Relaxed structures: WMoSe2Te2

One point defect at a time was put into WMoSe2Te2: Se vacancy (next to 3 Mo); Mo-on-Te antisite (next to 3 Mo); Te-on-W antisite. The perfect cell has 24 atoms. Its lattice was held, and the atoms relaxed.

A neutral Se vacancy (next to 3 Mo) in WMoSe2Te2 (P3m1), 24-atom cell, relaxed in rev-vdW-DF2 (VASP):
{"group": "P3m1", "cell": {"a": 6.836, "c": 13.59}, "sites": [["Mo", "1c", "2/3", "1/3", 0.7664], ["Mo", "3d", 0.1626, 0.3252, 0.7656], ["Se", "1c", "2/3", "1/3", 0.1139], ["Se", "3d", 0.1664, 0.3328, 0.1139], ["Se", "3d", 0.5005, 0.0009, 0.8843], ["Te", "1a", 0, 0, 0.6277], ["Te", "1c", "2/3", "1/3", 0.3723], ["Te", "3d", 0.0044, 0.5022, 0.6299], ["Te", "3d", 0.1668, 0.3336, 0.3726], ["W", "1a", 0, 0, 0.2344], ["W", "3d", 0.0002, 0.5001, 0.234]]}

A neutral Mo-on-Te antisite (next to 3 Mo) in WMoSe2Te2 (P3m1), 24-atom cell, spin-polarized, relaxed in rev-vdW-DF2 (VASP):
{"group": "P3m1", "cell": {"a": 6.836, "c": 13.59}, "sites": [["Mo", "1a", 0, 0, 0.6313], ["Mo", "1c", "2/3", "1/3", 0.7624], ["Mo", "3d", 0.1577, 0.3155, 0.7632], ["Se", "1a", 0, 0, 0.8899], ["Se", "1c", "2/3", "1/3", 0.1163], ["Se", "3d", 0.1673, 0.3346, 0.1163], ["Se", "3d", 0.5001, 0.0003, 0.8809], ["Te", "1c", "2/3", "1/3", 0.3755], ["Te", "3d", 0.1654, 0.3309, 0.375], ["Te", "3d", 0.501, 0.002, 0.6241], ["W", "1a", 0, 0, 0.2354], ["W", "3d", 0.5003, 0.0006, 0.237]]}

A neutral Te-on-W antisite in WMoSe2Te2 (P3m1), 24-atom cell, relaxed in rev-vdW-DF2 (VASP):
24
Lattice="6.8359 0 0 -3.418 5.9201 0 0 0 13.5901" pbc="T T T"
Se 4.909 0.866 1.075
Se 1.903 1.004 1.504
Se 0.108 4.113 1.504
Se 3.475 3.985 1.686
Te -0.409 1.742 3.005
W 3.627 1.756 3.18
W -1.531 5.041 3.178
W 1.621 5.231 3.18
Te 3.456 3.974 4.901
Te 1.792 1.04 5.153
Te 0.083 4 5.153
Te 4.908 0.865 5.526
Te -1.721 4.932 8.524
Te -0.022 1.966 8.553
Te 3.389 1.98 8.557
Te 1.696 4.912 8.557
Mo 1.686 0.973 10.417
Mo 5.101 0.977 10.415
Mo -0.027 3.941 10.417
Mo 3.418 3.952 10.412
Se -0.021 1.966 12.035
Se 3.388 1.983 12.022
Se 1.698 4.911 12.022
Se -1.723 4.93 12.052
